Relaxed structures: TaW

Films of TaW with (010) faces were cut to different thicknesses. Each has the bulk's composition, and bare surfaces. Indices refer to the conventional cell of the ordered crystal (Cmmm). On the cubic axes of the simpler crystal in which Ta and W aren't told apart, (010) is of the type {110}. The in-plane lattice was held at the bulk's, and all atoms relaxed.

The (010) surface of TaW (Cmmm), 6.9 Å film, relaxed in PBE:
6
Lattice="3.2399 0 0 0 4.5412 0 0 0 17.6276" pbc="T T F"
Ta 1.62 0 6.479
W 0 2.271 6.624
Ta 0 0 8.814
W 1.62 2.271 8.814
W 0 2.271 11.004
Ta 1.62 0 11.149

The (010) surface of TaW (Cmmm), 11.6 Å film, relaxed in PBE:
10
Lattice="3.2399 0 0 0 4.5412 0 0 0 22.2552" pbc="T T F"
Ta 1.62 0 6.485
W 0 2.271 6.654
Ta 0 0 8.802
W 1.62 2.271 8.825
Ta 1.62 0 11.128
W 0 2.271 11.128
W 1.62 2.271 13.43
Ta 0 0 13.453
W 0 2.271 15.601
Ta 1.62 0 15.77
